Computed properties of Ta3Mo5 (R32)

This crystal was derived from W (Pm-3n) by replacing 37.5% of the W by Ta in an ordered pattern, then replacing W by Mo.

How was it computed?
r2SCAN: meta-GGA DFT (VASP), gave the structure
PBEsol: plane-wave DFT (VASP), relaxed for itself
MACE-MPA-0: machine-learned potential, relaxed for itself

Computing times, on virtual CPUs of a shared Intel Xeon server
Method | k-points | One run
r2SCAN (VASP) | 8×8×8 | not given
PBEsol (VASP) | 8×8×8 | not given
LAK (VASP) | 8×8×8 | not given
TM (VASP) | 8×8×8 | not given
HSE06 (VASP) | 6×6×6 | not given
MACE-MPA-0 | n/a | under 1 s on 1 CPU
PBEsol+DMFT (w2dynamics) | 8×8×8 | 20 min on 8 CPUs
One run is the wall time to compute the 8-atom cell from scratch, at fixed geometry with those k-points, plus any analysis of its bands, orbitals and charges, which differs between methods. HSE06 (VASP) takes its exact exchange from every second k-point along each axis. DMFT's k-points and times are for primitive cells, which can have fewer atoms, and one run covers its bands and all the iterations of its loop.

Optical values are for the mean permittivity over polarisations, from direct transitions, broadened by 0.1 eV or more, and lack excitons, local fields and phonons. They have a k-mesh of their own (12×12×12), which can leave them a few per cent off. Free electrons have Gaussian fillings of 0.2 eV here, and an assumed damping of 0.1 eV. In tests on known metals, the reflectance of orange or red light was typically 5 points off, but up to 30 in coloured ones such as copper and gold. In tests on known crystals, the index and extinction at 193 nm were typically 0.1 off, and at times 0.6.

Where are the atoms?
The crystal is trigonal (R32). Its primitive cell in POSCAR format:
Ta3Mo5
1.0
5.1203 -0.0023 -0.0023
-0.0023 5.1203 0.0023
-0.0023 0.0023 5.1203
Mo Ta
5 3
Direct
0.9942 0.0058 0.0058
0.5058 0.4942 0.4942
0.75 0.9949 0.5051
0.4949 0.25 0.9949
0.0051 0.5051 0.25
0.25 0.9973 0.5027
0.4973 0.75 0.9973
0.0027 0.5027 0.75

What does the calculation predict?
Property | r2SCAN | PBEsol | MACE-MPA-0
Formation energy (eV/atom) | 0.004 | 0.006 | 0.012
Volume per atom (Å³) | 16.78 | 16.43 | 16.72
Reflectance at 589 nm (%) | 64.4 | 65.7 | n/a
Refractive index at 589 nm | 3.66 | 3.70 | n/a
Extinction coefficient at 193 nm | 3.05 | 3.09 | n/a
Bulk modulus (GPa) | n/a | n/a | 186

It has no band gap in r2SCAN, and the states at the Fermi level are mainly Mo d and Ta d. It has none in HSE06 either. In GPAW, PBEsol gives a refractive index at 589 nm of 3.35 (while in VASP it gives 3.70). Dynamical mean-field theory (PBEsol+DMFT in w2dynamics; U = 3.2 eV and J = 0.53 eV on Mo d) describes the paramagnet at 600 K. Such results depend on U and J. The paramagnet is a Fermi liquid. It has a mass enhancement of 1.1 and no large unscreened d moment.

What is known of its stability?
At 0 K, MACE-MPA-0 finds no imaginary vibration in a supercell of 64 atoms.